Relaxed structures: WMo3S8

One point defect at a time was put into WMo3S8: S vacancy (site 1 of 4); S vacancy (site 4 of 4); W-on-Mo antisite (site 3 of 3). The perfect cell has 24 atoms. Its lattice was held, and the atoms relaxed.

A neutral S vacancy (site 1 of 4) in WMo3S8 (Pmm2), 24-atom cell, relaxed in PBE+D3(BJ) (VASP):
23
Lattice="-6.2995 0 0 3.1497 0 5.456 0 12.0852 0" pbc="T T T"
S -4.725 1.58 0.909
S -1.575 1.58 0.907
Mo -4.725 6.037 0.909
Mo -1.575 6.034 0.881
S -4.725 10.524 0.91
S -1.575 10.523 0.91
Mo -3.15 0.01 1.814
Mo 0 0.01 1.814
S -3.16 4.476 1.812
S 0.011 4.476 1.812
S -3.12 7.589 1.835
S -0.03 7.589 1.835
S -3.152 1.58 3.639
S 0.003 1.58 3.639
S -3.149 10.524 3.637
S 0 10.524 3.637
Mo -3.174 6.035 3.651
Mo 0.024 6.035 3.651
S -1.575 7.59 4.512
S 1.575 7.583 4.547
W -1.575 0.01 4.552
W 1.575 0.007 4.552
S -1.575 4.477 4.559

A neutral S vacancy (site 4 of 4) in WMo3S8 (Pmm2), 24-atom cell, relaxed in PBE+D3(BJ) (VASP):
23
Lattice="-6.2995 0 0 3.1497 0 5.456 0 12.0852 0" pbc="T T T"
S -1.575 1.577 0.895
Mo -4.725 6.037 0.911
Mo -1.575 6.033 0.911
S -4.725 10.524 0.909
S -1.575 10.538 0.942
Mo -3.18 0.01 1.79
Mo 0.03 0.01 1.79
S -3.153 4.469 1.818
S 0.003 4.469 1.818
S -3.149 7.6 1.82
S -0.001 7.6 1.82
S -3.153 1.569 3.649
S 0.004 1.569 3.649
Mo -3.15 6.033 3.638
Mo 0 6.033 3.638
S -3.125 10.534 3.616
S -0.025 10.534 3.616
S 1.575 4.469 4.548
S -1.575 7.6 4.547
S 1.575 7.598 4.549
W 1.575 0.009 4.555
S -1.575 4.47 4.551
W -1.575 12.082 4.583

A neutral W-on-Mo antisite (site 3 of 3) in WMo3S8 (Pmm2), 24-atom cell, relaxed in PBE+D3(BJ) (VASP):
{"group": "Amm2", "cell": {"a": 12.085, "b": 6.299, "c": 10.912}, "sites": [["Mo", "2b", 0.5, 0, 0.8329], ["Mo", "4d", 0, 0.25, 0.9162], ["Mo", "4e", 0.5, 0.2494, 0.5836], ["S", "4c", 0.1299, 0, 0.3333], ["S", "4c", 0.1299, 0, 0.8333], ["S", "4c", 0.3703, 0, 0.1667], ["S", "4c", 0.3703, 0, 0.6667], ["S", "8f", 0.1299, 0.25, 0.5833], ["S", "8f", 0.3703, 0.25, 0.9167], ["W", "2a", 0, 0, 0.1671], ["W", "2a", 0, 0, 0.6671], ["W", "2b", 0.5, 0, 0.3334]]}
